Relaxed structures: Co3PdNi4

Biaxial strain was applied to Co3PdNi4 in the (100) plane. Positive strain is tensile. Indices refer to the conventional cell of the ordered crystal (C2/m). On the tetragonal axes of the simpler crystal in which Co and Pd aren't told apart, (100) is of the type {001}. The atoms and the rest of the lattice relaxed, so that the only stress is the imposed one.

Co3PdNi4 (C2/m), -2% biaxial strain in the (100) plane, spin-polarized, relaxed in PBEsol (VASP):
{"group": "C2/m", "cell": {"a": 8.057, "b": 3.429, "c": 6.885, "beta": 115.15}, "sites": [["Co", "2a", 0, 0, 0], ["Co", "4i", 0.0016, 0.5, 0.237], ["Ni", "4i", 0.2455, 0, 0.3657], ["Ni", "4i", 0.2468, 0.5, 0.1178], ["Pd", "2c", 0, 0, 0.5]]}

Co3PdNi4 (C2/m), -1% biaxial strain in the (100) plane, spin-polarized, relaxed in PBEsol (VASP):
{"group": "C2/m", "cell": {"a": 7.999, "b": 3.464, "c": 6.955, "beta": 115.59}, "sites": [["Co", "2a", 0, 0, 0], ["Co", "4i", 0.0019, 0.5, 0.2377], ["Ni", "4i", 0.2455, 0, 0.3649], ["Ni", "4i", 0.2468, 0.5, 0.1173], ["Pd", "2c", 0, 0, 0.5]]}

Co3PdNi4 (C2/m), +1% biaxial strain in the (100) plane, spin-polarized, relaxed in PBEsol (VASP):
{"group": "C2/m", "cell": {"a": 7.884, "b": 3.534, "c": 7.095, "beta": 116.5}, "sites": [["Co", "2a", 0, 0, 0], ["Co", "4i", 0.0025, 0.5, 0.2393], ["Ni", "4i", 0.2453, 0, 0.3632], ["Ni", "4i", 0.2466, 0.5, 0.1163], ["Pd", "2c", 0, 0, 0.5]]}

Co3PdNi4 (C2/m), +2% biaxial strain in the (100) plane, spin-polarized, relaxed in PBEsol (VASP):
{"group": "C2/m", "cell": {"a": 7.825, "b": 3.569, "c": 7.166, "beta": 116.98}, "sites": [["Co", "2a", 0, 0, 0], ["Co", "4i", 0.0029, 0.5, 0.2401], ["Ni", "4i", 0.2452, 0, 0.3623], ["Ni", "4i", 0.2466, 0.5, 0.1157], ["Pd", "2c", 0, 0, 0.5]]}

Co3PdNi4 (C2/m), +2% biaxial strain in the (100) plane, other dimensions held, spin-polarized, relaxed in PBEsol (VASP):
{"group": "C2/m", "cell": {"a": 7.973, "b": 3.569, "c": 7.166, "beta": 116.49}, "sites": [["Co", "2a", 0, 0, 0], ["Co", "4i", 0.0025, 0.5, 0.2388], ["Ni", "4i", 0.245, 0, 0.3629], ["Ni", "4i", 0.2464, 0.5, 0.1161], ["Pd", "2c", 0, 0, 0.5]]}
